Relaxed structures: TiO2

One point defect at a time was put into TiO2: Ti vacancy; H interstitial. The perfect cell has 27 atoms. Its lattice was held, and the atoms relaxed.

A neutral Ti vacancy in TiO2 (P3121), 27-atom cell, spin-polarized, relaxed in PBE:
26
Lattice="5.7491 0 6.3165 -2.8745 4.9788 6.3165 -2.8745 -4.9788 6.3165" pbc="T T T"
O -0.169 -1.746 3.617
Ti -1.565 -2.494 4.411
O 1.956 0.994 5.143
O -2.221 -1.691 6.214
Ti 2.938 -0.09 6.26
O 1.861 -1.206 7.23
O -1.24 3.966 7.346
O 3.894 0.957 7.443
O -2.094 1.209 8.071
Ti 1.41 -2.501 8.425
Ti -1.649 2.726 8.699
O -2.837 -2.779 9.388
O 0 -2.026 9.474
O -0.004 2.386 9.474
O 2.837 -2.777 9.565
Ti 1.643 2.718 10.248
Ti -1.409 -2.501 10.526
O 2.082 1.198 10.875
O -3.887 0.965 11.506
O 1.239 3.959 11.602
O -1.859 -1.204 11.719
O 2.22 -1.693 12.739
Ti -2.935 -0.086 12.689
O -1.951 0.993 13.809
Ti 1.565 -2.5 14.541
O 0.166 -1.758 15.332

A neutral H interstitial in TiO2 (P3121), 27-atom cell, spin-polarized, relaxed in PBE:
28
Lattice="5.7491 0 6.3165 -2.8745 4.9788 6.3165 -2.8745 -4.9788 6.3165" pbc="T T T"
Ti -1.387 -2.35 4.319
O 1.493 0.876 5.172
O -1.978 -1.034 5.444
Ti 2.636 -0.038 6.262
O 3.595 1.172 7.226
O -0.996 3.96 7.279
O 1.771 -1.206 7.384
O -2.143 1.191 7.437
Ti -1.575 2.626 8.402
Ti 1.535 -2.644 8.465
O -3.02 -2.837 9.219
O -0.051 -2.567 9.338
O -0.159 2.151 9.441
O 2.727 2.896 9.457
O -2.937 3.159 9.491
O 2.914 -2.843 9.605
Ti -1.584 -2.692 10.344
Ti 1.278 2.522 10.49
O -1.881 -1.191 11.375
O 1.679 1.08 11.523
O 0.882 3.952 11.539
O -3.603 1.239 11.642
Ti -2.743 -0.096 12.515
Ti 2.659 0.074 12.672
O 1.424 -0.881 13.648
H -0.444 0.197 13.648
O -1.298 0.69 13.648
Ti 1.214 -2.428 14.625
